Relaxed structures: CdO

Films of CdO with (100) faces were cut to different thicknesses. Each has the bulk's composition, and bare surfaces. The in-plane lattice was held at the bulk's, and all atoms relaxed.

The (100) surface of CdO (P42/mnm), 6.1 Å film, relaxed in PBEsol (VASP):
8
Lattice="6.1179 0 0 0 3.6404 0 0 0 16.9408" pbc="T T F"
O 1.117 1.82 6.643
Cd 5.199 1.82 7.07
Cd 2.042 0 7.169
O 4.189 0 7.42
O 1.929 0 9.521
Cd 4.076 0 9.772
Cd 0.918 1.82 9.87
O 5.001 1.82 10.297

The (100) surface of CdO (P42/mnm), 9.2 Å film, relaxed in PBEsol (VASP):
12
Lattice="6.1179 0 0 0 3.6404 0 0 0 19.9998" pbc="T T F"
O 1.109 1.82 6.558
Cd 5.214 1.82 7.081
Cd 1.981 0 7.214
O 4.172 0 7.492
O 1.829 0 9.517
Cd 3.997 0 9.771
Cd 0.938 1.82 10.229
O 4.888 1.82 10.483
O 1.113 1.82 12.508
Cd 5.04 1.82 12.786
Cd 2.155 0 12.919
O 4.168 0 13.442

The (100) surface of CdO (P42/mnm), 12.2 Å film, relaxed in PBEsol (VASP):
16
Lattice="6.1179 0 0 0 3.6404 0 0 0 23.0587" pbc="T T F"
O 1.178 1.82 6.551
Cd 5.282 1.82 7.071
Cd 2.038 0 7.227
O 4.239 0 7.491
O 1.9 0 9.521
Cd 4.073 0 9.763
Cd 1.066 1.82 10.313
O 4.974 1.82 10.494
O 1.143 1.82 12.564
Cd 5.052 1.82 12.745
Cd 2.045 0 13.296
O 4.218 0 13.538
O 1.879 0 15.568
Cd 4.08 0 15.831
Cd 0.836 1.82 15.987
O 4.94 1.82 16.507
